Relaxed structures: Ti2Si3

One point defect at a time was put into Ti2Si3: Si vacancy (site 1 of 2); H interstitial. The perfect cell has 30 atoms. Its lattice was held, and the atoms relaxed.

A neutral Si vacancy (site 1 of 2) in Ti2Si3 (Fmmm), 30-atom cell, relaxed in r2SCAN:
{"group": "Fmm2", "cell": {"a": 7.056, "b": 20.653, "c": 12.043}, "sites": [["Si", "4a", 0, 0, 0.1396], ["Si", "8c", 0, 0.0639, 0.9289], ["Si", "8c", 0, 0.0644, 0.7343], ["Si", "8c", 0, 0.0872, 0.4298], ["Si", "8c", 0, 0.1017, 0.2368], ["Si", "8c", 0, 0.1672, 0.649], ["Si", "8c", 0, 0.1676, 0.0174], ["Si", "8c", 0, 0.2257, 0.436], ["Si", "8c", 0, 0.2321, 0.2419], ["Ti", "8b", 0.25, 0.25, 0.0857], ["Ti", "8d", 0.2219, 0, 0.3253], ["Ti", "16e", 0.2235, 0.165, 0.8342], ["Ti", "16e", 0.2485, 0.0858, 0.083]]}

A neutral Si vacancy (site 1 of 2) in Ti2Si3 (Fmmm), 30-atom cell, relaxed in PBEsol:
{"group": "Fmm2", "cell": {"a": 7.017, "b": 20.553, "c": 11.978}, "sites": [["Si", "4a", 0, 0, 0.1391], ["Si", "8c", 0, 0.0635, 0.7329], ["Si", "8c", 0, 0.0639, 0.9288], ["Si", "8c", 0, 0.0861, 0.4297], ["Si", "8c", 0, 0.1026, 0.2354], ["Si", "8c", 0, 0.167, 0.6485], ["Si", "8c", 0, 0.168, 0.0179], ["Si", "8c", 0, 0.2227, 0.4389], ["Si", "8c", 0, 0.2323, 0.2431], ["Ti", "8b", 0.25, 0.25, 0.0867], ["Ti", "8d", 0.2217, 0, 0.3252], ["Ti", "16e", 0.2223, 0.1647, 0.8341], ["Ti", "16e", 0.2487, 0.0854, 0.0822]]}

A neutral H interstitial in Ti2Si3 (Fmmm), 30-atom cell, relaxed in r2SCAN:
31
Lattice="0 -3.528 -6.0215 0 -3.528 6.0215 -10.3266 -3.528 0" pbc="T T T"
H -6.884 -5.588 -4.025
Si -0.015 -3.523 -3.751
Ti -8.572 -5.306 -3.031
Ti -5.197 -5.306 -3.031
Ti -1.718 -5.295 -3.012
Si -3.445 -3.537 -2.265
Si -6.884 -7.088 -2.179
Si -9.01 -7.05 -1.161
Si -4.758 -7.05 -1.161
Si -2.089 -7.059 -1.158
Si -8.226 -3.529 -1.18
Si -5.543 -3.529 -1.18
Si -1.353 -3.531 -1.158
Ti -6.884 -8.651 0.04
Ti -6.884 -5.483 -0.005
Ti -0.004 -5.505 -0.006
Ti -3.436 -5.091 0
Ti -3.438 -1.977 -0.006
Ti -0.006 -1.563 0
Si -8.311 -3.572 1.118
Si -5.457 -3.572 1.118
Si -8.992 -7.06 1.164
Si -4.776 -7.06 1.164
Si -2.1 -7.064 1.159
Si -1.342 -3.536 1.159
Si -6.884 -6.978 2.256
Si -3.427 -3.523 2.271
Ti -8.617 -5.275 3.017
Ti -5.151 -5.275 3.017
Ti -1.724 -5.295 3.009
Si -10.324 -7.065 3.757

A neutral H interstitial in Ti2Si3 (Fmmm), 30-atom cell, relaxed in PBEsol:
31
Lattice="0 -3.5085 -5.9888 0 -3.5085 5.9888 -10.2764 -3.5085 0" pbc="T T T"
H -6.851 -5.578 -4.004
Si -0.014 -3.502 -3.72
Ti -8.532 -5.275 -3.013
Ti -5.17 -5.275 -3.013
Ti -1.708 -5.265 -2.996
Si -3.428 -3.517 -2.264
Si -6.851 -7.048 -2.183
Si -8.974 -7.01 -1.16
Si -4.728 -7.01 -1.16
Si -2.087 -7.019 -1.158
Si -8.176 -3.509 -1.179
Si -5.526 -3.509 -1.179
Si -1.339 -3.511 -1.158
Ti -6.851 -8.59 0.037
Ti -6.851 -5.463 -0.006
Ti -0.004 -5.482 -0.006
Ti -3.419 -5.054 0.001
Ti -3.422 -1.973 -0.006
Ti -0.006 -1.546 0.001
Si -8.255 -3.552 1.12
Si -5.447 -3.552 1.12
Si -8.958 -7.02 1.164
Si -4.743 -7.02 1.164
Si -2.099 -7.024 1.159
Si -1.327 -3.515 1.159
Si -6.851 -6.942 2.255
Si -3.412 -3.502 2.269
Ti -1.717 -5.265 2.993
Ti -8.577 -5.247 3
Ti -5.125 -5.247 3
Si -10.274 -7.026 3.725
